Relaxed structures: NiCu

In NiCu, every Cu atom was replaced by Mn, Pd or Ag. Each began in the structure of NiCu, and the atoms and the lattice relaxed within its symmetry.

NiAg (R-3m), held on the lattice of NiCu, spin-polarized, relaxed in PBEsol (GPAW):
{"group": "R-3m", "cell": {"a": 2.477, "c": 12.229}, "sites": [["Ag", "3a", 0, 0, 0], ["Ni", "3b", 0, 0, 0.5]]}
